Relaxed structures: Sr3SSe2

In Sr3SSe2, a fraction x of the Sr atoms was replaced by Ca. Every composition used one cell of 12 atoms with 6 of these sites, and the atoms and the lattice relaxed.

Sr3SSe2 (started in Immm), relaxed in SCAN+rVV10 (VASP):
{"group": "C2/m", "cell": {"a": 7.563, "b": 13.095, "c": 4.363, "beta": 125.21}, "sites": [["S", "2d", 0, 0.5, 0.5], ["Se", "4h", 0, 0.1676, 0.5], ["Sr", "2a", 0, 0, 0], ["Sr", "4g", 0, 0.3389, 0]]}

Sr3SSe2 (Immm), relaxed in vdW-DF-cx (SIESTA):
{"group": "Immm", "cell": {"a": 4.35, "b": 6.164, "c": 13.072}, "sites": [["S", "2d", 0, 0.5, 0], ["Se", "4j", 0, 0.5, 0.3322], ["Sr", "2a", 0, 0, 0], ["Sr", "4i", 0, 0, 0.339]]}

Sr2CaSSe2 (C2/c), relaxed in PBEsol (our DFT code):
{"group": "C2/c", "cell": {"a": 7.363, "b": 12.776, "c": 7.357, "beta": 109.36}, "sites": [["Ca", "4e", 0, 0.4108, 0.25], ["S", "4d", 0.25, 0.25, 0.5], ["Se", "8f", 0.239, 0.4213, 0.0009], ["Sr", "4e", 0, 0.0891, 0.25], ["Sr", "4e", 0, 0.2484, 0.75]]}

SrCa2SSe2 (Immm), relaxed in PBEsol (our DFT code):
{"group": "Immm", "cell": {"a": 4.171, "b": 5.904, "c": 12.527}, "sites": [["Ca", "4i", 0, 0, 0.3398], ["S", "2d", 0, 0.5, 0], ["Se", "4j", 0, 0.5, 0.3247], ["Sr", "2a", 0, 0, 0]]}

SrCa2SSe2 (started in Immm), relaxed in SCAN+rVV10 (VASP):
{"group": "C2/m", "cell": {"a": 7.289, "b": 12.633, "c": 4.209, "beta": 125.17}, "sites": [["Ca", "4g", 0, 0.3395, 0], ["S", "2d", 0, 0.5, 0.5], ["Se", "4h", 0, 0.1749, 0.5], ["Sr", "2a", 0, 0, 0]]}

SrCa2SSe2 (Immm), relaxed in vdW-DF-cx (SIESTA):
{"group": "Immm", "cell": {"a": 4.197, "b": 5.944, "c": 12.607}, "sites": [["Ca", "4i", 0, 0, 0.3397], ["S", "2d", 0, 0.5, 0], ["Se", "4j", 0, 0.5, 0.3247], ["Sr", "2a", 0, 0, 0]]}

SrCa5S2Se4 (C2/m), relaxed in PBEsol (our DFT code):
{"group": "C2/m", "cell": {"a": 7.159, "b": 12.412, "c": 7.157, "beta": 109.45}, "sites": [["Ca", "2a", 0, 0, 0], ["Ca", "4g", 0, 0.3405, 0], ["Ca", "4h", 0, 0.1609, 0.5], ["S", "4i", 0.2442, 0, 0.7546], ["Se", "8j", 0.2442, 0.1716, 0.2453], ["Sr", "2d", 0, 0.5, 0.5]]}

Ca3SSe2 (Immm), relaxed in SCAN+rVV10 (VASP):
{"group": "Immm", "cell": {"a": 4.131, "b": 5.849, "c": 12.403}, "sites": [["Ca", "2a", 0, 0, 0], ["Ca", "4i", 0, 0, 0.3392], ["S", "2d", 0, 0.5, 0], ["Se", "4j", 0, 0.5, 0.3324]]}

Ca3SSe2 (Immm), relaxed in vdW-DF-cx (SIESTA):
{"group": "Immm", "cell": {"a": 4.116, "b": 5.833, "c": 12.367}, "sites": [["Ca", "2a", 0, 0, 0], ["Ca", "4i", 0, 0, 0.3396], ["S", "2d", 0, 0.5, 0], ["Se", "4j", 0, 0.5, 0.3322]]}
